Crystal record: Sn3S5Se (P3m1)

The starting structure is that of SnS2 (P-3m1), with 1/6 of the S replaced by Se in one ordered arrangement.

We optimised the atoms and lattice with plane-wave PBE+D3(BJ) in VASP, keeping the symmetry. We then ran the hybrid HSE06@PBE (GPAW) on the result. For comparison we relaxed it with the machine-learned potential PET-OMat-S+D3(BJ).

Computing times, on virtual CPUs of a shared server
Method | k-points | One run
PBE+D3(BJ) (VASP) | 8×8×2 | not given
rSCAN (GPAW) | 8×8×2 | 4.3 min on 4 CPUs
HSE06@PBE (GPAW) | 5×5×1 | 1.9 min on 2 CPUs
PET-OMat-S+D3(BJ) | n/a | under 1 s on 1 CPU
One run is the wall time to compute the 9-atom cell from scratch, at fixed geometry with those k-points, plus any analysis of its bands, orbitals and charges, which differs between methods.

The formation energy's elemental references include the S8 molecule. In PBE+D3(BJ), the conduction edge lies off the points of symmetry and was only roughly located, which at times puts the electron mass 10% or more off.

The crystal is trigonal, P3m1 (No. 156), with a = 3.696 Å, c = 17.502 Å. Its sites are S 1c (2/3, 1/3, 0.0847), 1a (0, 0, 0.2459), 1c (2/3, 1/3, 0.4137), 1c (2/3, 1/3, 0.7567), 1a (0, 0, 0.9170); Se 1a (0, 0, 0.5791); Sn 1b (1/3, 2/3, 0.0008), 1b (1/3, 2/3, 0.3296), 1b (1/3, 2/3, 0.6724).

At 0 K, PET-OMat-S+D3(BJ) finds no imaginary vibration in a supercell of 36 atoms.

Property | Method and value
Band gap (eV) | PBE+D3(BJ) gives 0.77, HSE06@PBE gives 1.44
Formation energy (eV/atom) | PBE+D3(BJ) gives −0.496, PET-OMat-S+D3(BJ) gives −0.512
Volume per atom (Å³) | PBE+D3(BJ) gives 23.01, PET-OMat-S+D3(BJ) gives 23.19
Bulk modulus (GPa) | PET-OMat-S+D3(BJ) gives 37
Harmonic-mean electron mass (m_e) | PBE+D3(BJ) gives 0.364

In PBE+D3(BJ) the gap is indirect; the valence edge is mainly Se p; the conduction edge is mainly Sn s and S p.

The measured band gap is 1.92 eV (Yu et al., 2015; the middle of 3 reports; on samples of about this composition whose sites are disordered), while HSE06@PBE gives 1.44 eV.